Crystal record: CsRb3Sb2F10 (Amm2)

CsRb3Sb2F10 was built from Rb2SbF5 (Cmcm) by replacing 25% of the Rb by Cs in an ordered pattern.

Method
Structure relaxed by r2SCAN in our DFT code. Also run on that structure: G0W0@r2SCAN (VASP). Relaxed separately: PBEsol (our DFT code).

Computing times, on virtual CPUs of a shared AMD EPYC server
Method | k-points | One run
r2SCAN (our DFT code) | 4×4×4 | 86 s on 1 CPU
PBEsol (our DFT code) | 4×4×4 | 48 s on 1 CPU
r2SCAN+SOC (our DFT code) | 4×4×4 | 4.3 min on 8 CPUs
TPSSh (VASP) | 3×3×2 | not given
HSE06 (VASP) | 3×3×2 | not given
G0W0@r2SCAN (VASP) | 2×2×2 | not given
G0W0+BSE (VASP) | 3×3×3 | not given
One run is the wall time to compute the 16-atom cell from scratch, at fixed geometry with those k-points, plus any analysis of its bands, orbitals and charges, which differs between methods. The time of a method with +BSE in its name includes its semilocal bands and screening, but not the run whose gap it borrows.

The G0W0@r2SCAN k-mesh misses a band edge, which was reached by a step of 0.18 eV along the r2SCAN bands. Spin-orbit coupling is left out of the properties listed below, though the crystal holds Sb.

Structure
data_CsRb3Sb2F10
_symmetry_space_group_name_H-M 'Amm2'
_symmetry_Int_Tables_number 38
_cell_length_a 6.901
_cell_length_b 6.486
_cell_length_c 14.032
_cell_angle_alpha 90
_cell_angle_beta 90
_cell_angle_gamma 90
loop_
_atom_site_label
_atom_site_fract_x
_atom_site_fract_y
_atom_site_fract_z
F1 0.5 0 0.2674
F2 0 0 0.7349
F3 0.2921 0.2281 0.3798
F4 0.2054 0.2736 0.123
Cs1 0.5 0 0.0519
Rb1 0 0 0.9338
Rb2 0.5 0 0.7422
Rb3 0 0 0.2575
Sb1 0.5 0 0.4066
Sb2 0 0 0.5945

Properties
Band gap (eV): r2SCAN gives 5.33, G0W0@r2SCAN gives 7.92, PBEsol gives 4.70
Formation energy (eV/atom): r2SCAN gives −2.826, PBEsol gives −2.628
Volume per atom (Å³): r2SCAN gives 19.63, PBEsol gives 19.83
Mean static permittivity: r2SCAN gives 7.1

In r2SCAN the gap is indirect; the valence edge is mainly F p and Sb s. Local-orbital LDA in the program CP2K disagrees on the volume per atom, giving 18.13 Å³. Excitons were added by the Bethe-Salpeter equation (G0W0+BSE, in VASP), on PBEsol bands moved rigidly to the gap of G0W0@r2SCAN. In tests, such excitons' binding energies lay up to 35% above those of published calculations. The ions are held still. In a polar crystal their screening weakens the real binding, at times severalfold if it is well under 1 eV. The equation's k-mesh and limited bands can put its refractive index 5% off, or 10% near the absorption edge. Too narrow a borrowed gap puts the excitons too low by as much, and an index too high. In G0W0+BSE, the lowest direct exciton's binding energy is 1.65 eV, the lowest bright exciton's energy is 6.36 eV and the mean refractive index at 589 nm is 1.57. The binding energy counts from the smallest direct gap, and that exciton is bright.

Stability
At 0 K, r2SCAN finds no imaginary vibration at the zone centre, though PBEsol finds a vibration that is very soft or unstable. Its r2SCAN energy of mixing from Rb2SbF5 and Cs2SbF5 in the Cmcm structure is +6 meV/atom.